Relaxed structures: ZrGeO4

Superlattices of ZrGeO4 and TiGeO4 were built with (110) interfaces. Each has n planes of Zr and then n of Ti, and n was varied. Indices refer to the conventional cell of the ordered crystal (I41/amd). Each stands free: its atoms and lattice relaxed, so the two kinds of layer share one in-plane lattice. The two pure crystals are given unstrained, in the same structure.

ZrGeO4 (I41/amd), relaxed in HSE06 (VASP):
{"group": "I4_1/amd", "origin": 2, "cell": {"a": 6.701, "c": 6.258}, "sites": [["Ge", "4a", 0, 0.25, 0.875], ["O", "16h", 0, 0.0628, 0.6827], ["Zr", "4b", 0, 0.25, 0.375]]}

ZrTiGe2O8 (I-4m2), 1 + 1 superlattice, relaxed in HSE06 (VASP):
{"group": "I-4m2", "cell": {"a": 6.533, "c": 6.219}, "sites": [["Ge", "2b", 0, 0, 0.5], ["Ge", "2c", 0, 0.5, 0.25], ["O", "8i", 0, 0.1954, 0.6916], ["O", "8i", 0, 0.315, 0.0516], ["Ti", "2d", 0, 0.5, 0.75], ["Zr", "2a", 0, 0, 0]]}

ZrTiGe2O8 (I-4m2), 1 + 1 superlattice, relaxed in PBEsol (VASP):
{"group": "I-4m2", "cell": {"a": 6.549, "c": 6.224}, "sites": [["Ge", "2b", 0, 0, 0.5], ["Ge", "2d", 0, 0.5, 0.75], ["O", "8i", 0, 0.1947, 0.3054], ["O", "8i", 0, 0.3154, 0.9512], ["Ti", "2c", 0, 0.5, 0.25], ["Zr", "2a", 0, 0, 0]]}

ZrTiGe2O8 (I-4m2), 1 + 1 superlattice, relaxed in r2SCAN (VASP):
{"group": "I-4m2", "cell": {"a": 6.553, "c": 6.249}, "sites": [["Ge", "2b", 0, 0, 0.5], ["Ge", "2d", 0, 0.5, 0.75], ["O", "8i", 0, 0.1954, 0.308], ["O", "8i", 0, 0.3145, 0.9482], ["Ti", "2c", 0, 0.5, 0.25], ["Zr", "2a", 0, 0, 0]]}

ZrTiGe2O8 (P2/c), 2 + 2 superlattice, relaxed in HSE06 (VASP):
{"group": "P2/c", "cell": {"a": 5.519, "b": 9.212, "c": 5.6, "beta": 111.33}, "sites": [["Ge", "2e", 0, 0.3856, 0.75], ["Ge", "2f", 0.5, 0.1356, 0.75], ["O", "4g", 0.1117, 0.2861, 0.033], ["O", "4g", 0.2142, 0.0357, 0.6485], ["O", "4g", 0.2904, 0.4789, 0.8218], ["O", "4g", 0.4048, 0.2296, 0.4599], ["Ti", "2f", 0.5, 0.3755, 0.25], ["Zr", "2e", 0, 0.1296, 0.25]]}

ZrTiGe2O8 (P2/c), 2 + 2 superlattice, relaxed in PBEsol (VASP):
{"group": "P2/c", "cell": {"a": 5.55, "b": 9.231, "c": 5.59, "beta": 111.6}, "sites": [["Ge", "2e", 0, 0.385, 0.75], ["Ge", "2f", 0.5, 0.1353, 0.75], ["O", "4g", 0.1115, 0.2873, 0.038], ["O", "4g", 0.2119, 0.0358, 0.6461], ["O", "4g", 0.2954, 0.4763, 0.836], ["O", "4g", 0.4031, 0.2287, 0.4564], ["Ti", "2f", 0.5, 0.377, 0.25], ["Zr", "2e", 0, 0.1292, 0.25]]}

ZrTiGe2O8 (P2/c), 2 + 2 superlattice, relaxed in r2SCAN (VASP):
{"group": "P2/c", "cell": {"a": 5.551, "b": 9.241, "c": 5.608, "beta": 111.37}, "sites": [["Ge", "2e", 0, 0.3851, 0.75], ["Ge", "2f", 0.5, 0.1354, 0.75], ["O", "4g", 0.1097, 0.2864, 0.0346], ["O", "4g", 0.214, 0.0355, 0.6483], ["O", "4g", 0.2922, 0.4775, 0.8287], ["O", "4g", 0.4051, 0.2291, 0.4588], ["Ti", "2f", 0.5, 0.3763, 0.25], ["Zr", "2e", 0, 0.1293, 0.25]]}

TiGeO4 (I41/amd), relaxed in HSE06 (VASP):
{"group": "I4_1/amd", "origin": 2, "cell": {"a": 6.311, "c": 6.256}, "sites": [["Ge", "4a", 0, 0.25, 0.875], ["O", "16h", 0, 0.0534, 0.6815], ["Ti", "4b", 0, 0.25, 0.375]]}

TiGeO4 (I41/amd), relaxed in PBEsol (VASP):
{"group": "I4_1/amd", "origin": 2, "cell": {"a": 6.346, "c": 6.228}, "sites": [["Ge", "4a", 0, 0.25, 0.875], ["O", "16h", 0, 0.0559, 0.6763], ["Ti", "4b", 0, 0.25, 0.375]]}

TiGeO4 (I41/amd), relaxed in r2SCAN (VASP):
{"group": "I4_1/amd", "origin": 2, "cell": {"a": 6.341, "c": 6.273}, "sites": [["Ge", "4a", 0, 0.25, 0.875], ["O", "16h", 0, 0.0541, 0.6804], ["Ti", "4b", 0, 0.25, 0.375]]}
